Ir3Si4 (R-3m)

Ir3Si4 was derived from Ir3Sn4 (R-3m) by replacing Sn by Si.

How was it computed?
We optimised the atoms and lattice with plane-wave r2SCAN in VASP, keeping the symmetry. For comparison we relaxed it with the machine-learned potential MACE-MPA-0 and optPBE-vdW (VASP).

Computing times, on virtual CPUs of a shared AMD EPYC server
Method | k-points | One run
r2SCAN (VASP) | 12×12×12 | 3.3 min on 4 CPUs
optPBE-vdW (VASP) | 12×12×12 | 3.7 min on 2 CPUs
MACE-MPA-0 | n/a | under 1 s on 1 CPU
One run is the wall time to compute the 7-atom cell from scratch, at fixed geometry with those k-points, plus any analysis of its bands, orbitals and charges, which differs between methods.

A machine-learned potential finds that this structure, once disturbed, distorts and gains at least 59 meV per atom. optPBE-vdW is a nonlocal van der Waals functional whose exchange was fitted to molecular dimers. The density of states is a broadened average over interpolated bands, and can be 20% or more from the value at the Fermi level itself.

Where are the atoms?
data_Ir3Si4
_symmetry_space_group_name_H-M 'R-3m'
_symmetry_Int_Tables_number 166
_cell_length_a 3.733
_cell_length_b 3.733
_cell_length_c 26.587
_cell_angle_alpha 90
_cell_angle_beta 90
_cell_angle_gamma 120
loop_
_atom_site_label
_atom_site_fract_x
_atom_site_fract_y
_atom_site_fract_z
Si1 0 0 0.194
Si2 0 0 0.3775
Ir1 0 0 0
Ir2 0 0 0.1025

What does the calculation predict?
Property | r2SCAN | MACE-MPA-0 | optPBE-vdW
Formation energy (eV/atom) | −0.572 | −0.523 | −0.463
Volume per atom (Å³) | 15.28 | 15.43 | 15.78
Bulk modulus (GPa) | n/a | 200 | n/a
Density of states at E_F (states/eV per atom) | 0.26 | n/a | 0.29

It has no band gap in r2SCAN.

What is known of its stability?
At 0 K, MACE-MPA-0 finds it unstable, with imaginary vibration in a supercell of 28 atoms (down to 134i cm⁻¹).